Relaxed structures: TiTa5Nb2

One point defect at a time was put into TiTa5Nb2: Ta-on-Nb antisite; Nb-on-Ta antisite (next to 8 Ta). The perfect cell has 32 atoms. Its lattice was held, and the atoms relaxed.

TiTa5Nb2 (I4/mmm), relaxed in r2SCAN (VASP):
{"group": "I4/mmm", "cell": {"a": 6.591, "c": 6.598}, "sites": [["Nb", "4c", 0, 0.5, 0], ["Ta", "2b", 0, 0, 0.5], ["Ta", "8f", 0.25, 0.25, 0.25], ["Ti", "2a", 0, 0, 0]]}

TiTa5Nb2 (I4/mmm), relaxed in PBEsol (VASP):
{"group": "I4/mmm", "cell": {"a": 6.532, "c": 6.543}, "sites": [["Nb", "4c", 0, 0.5, 0], ["Ta", "2b", 0, 0, 0.5], ["Ta", "8f", 0.25, 0.25, 0.25], ["Ti", "2a", 0, 0, 0]]}

A neutral Ta-on-Nb antisite in TiTa5Nb2 (I4/mmm), 32-atom cell, relaxed in r2SCAN (VASP):
{"group": "Fmmm", "cell": {"a": 13.182, "b": 13.182, "c": 13.196}, "sites": [["Nb", "4a", 0, 0, 0], ["Nb", "8e", 0.25, 0.25, 0], ["Nb", "8f", 0.25, 0.25, 0.25], ["Nb", "8i", 0, 0, 0.251], ["Ta", "4b", 0, 0, 0.5], ["Ta", "8c", 0, 0.25, 0.25], ["Ta", "8g", 0.2485, 0, 0.5], ["Ta", "32p", 0.1247, 0.1249, 0.1245], ["Ta", "32p", 0.1255, 0.1254, 0.3744], ["Ti", "8d", 0.25, 0, 0.25], ["Ti", "8h", 0, 0.2476, 0.5]]}

A neutral Ta-on-Nb antisite in TiTa5Nb2 (I4/mmm), 32-atom cell, relaxed in PBEsol (VASP):
{"group": "Fmmm", "cell": {"a": 13.064, "b": 13.064, "c": 13.086}, "sites": [["Nb", "4a", 0, 0, 0], ["Nb", "8e", 0.25, 0.25, 0], ["Nb", "8f", 0.25, 0.25, 0.25], ["Nb", "8i", 0, 0, 0.2509], ["Ta", "4b", 0, 0, 0.5], ["Ta", "8c", 0, 0.25, 0.25], ["Ta", "8g", 0.2488, 0, 0.5], ["Ta", "32p", 0.1248, 0.1249, 0.1247], ["Ta", "32p", 0.1254, 0.1254, 0.3745], ["Ti", "8d", 0.25, 0, 0.25], ["Ti", "8h", 0, 0.248, 0.5]]}

A neutral Nb-on-Ta antisite (next to 8 Ta) in TiTa5Nb2 (I4/mmm), 32-atom cell, relaxed in r2SCAN (VASP):
{"group": "I4/mmm", "cell": {"a": 9.321, "c": 13.196}, "sites": [["Nb", "2b", 0, 0, 0.5], ["Nb", "8f", 0.25, 0.25, 0.25], ["Nb", "8h", 0.2489, 0.2489, 0], ["Ta", "2a", 0, 0, 0], ["Ta", "4d", 0, 0.5, 0.25], ["Ta", "16n", 0, 0.2489, 0.3753], ["Ta", "16n", 0, 0.2507, 0.125], ["Ti", "4c", 0, 0.5, 0], ["Ti", "4e", 0, 0, 0.2473]]}

A neutral Nb-on-Ta antisite (next to 8 Ta) in TiTa5Nb2 (I4/mmm), 32-atom cell, relaxed in PBEsol (VASP):
{"group": "I4/mmm", "cell": {"a": 9.238, "c": 13.086}, "sites": [["Nb", "2b", 0, 0, 0.5], ["Nb", "8f", 0.25, 0.25, 0.25], ["Nb", "8h", 0.249, 0.249, 0], ["Ta", "2a", 0, 0, 0], ["Ta", "4d", 0, 0.5, 0.25], ["Ta", "16n", 0, 0.2491, 0.3753], ["Ta", "16n", 0, 0.2505, 0.125], ["Ti", "4c", 0, 0.5, 0], ["Ti", "4e", 0, 0, 0.2479]]}
